Relaxed structures: MoSe2

Biaxial strain was applied to MoSe2 in the (0001) plane. Positive strain is tensile. The atoms and the rest of the lattice relaxed, so that the only stress is the imposed one.

MoSe2 (R3m), -2% biaxial strain in the (0001) plane, relaxed in PBE+D3(BJ) (VASP):
{"group": "R3m", "cell": {"a": 3.218, "c": 19.22}, "sites": [["Mo", "3a", 0, 0, 0.6668], ["Se", "3a", 0, 0, 0.2451], ["Se", "3a", 0, 0, 0.4217]]}

MoSe2 (R3m), -3% biaxial strain in the (0001) plane, relaxed in PBE+D3(BJ) (VASP):
{"group": "R3m", "cell": {"a": 3.185, "c": 19.341}, "sites": [["Mo", "3a", 0, 0, 0.6668], ["Se", "3a", 0, 0, 0.245], ["Se", "3a", 0, 0, 0.4218]]}

MoSe2 (R3m), -3% biaxial strain in the (0001) plane, other dimensions held, relaxed in PBE+D3(BJ) (VASP):
{"group": "R3m", "cell": {"a": 3.185, "c": 18.982}, "sites": [["Mo", "3a", 0, 0, 0.6668], ["Se", "3a", 0, 0, 0.2436], ["Se", "3a", 0, 0, 0.4233]]}
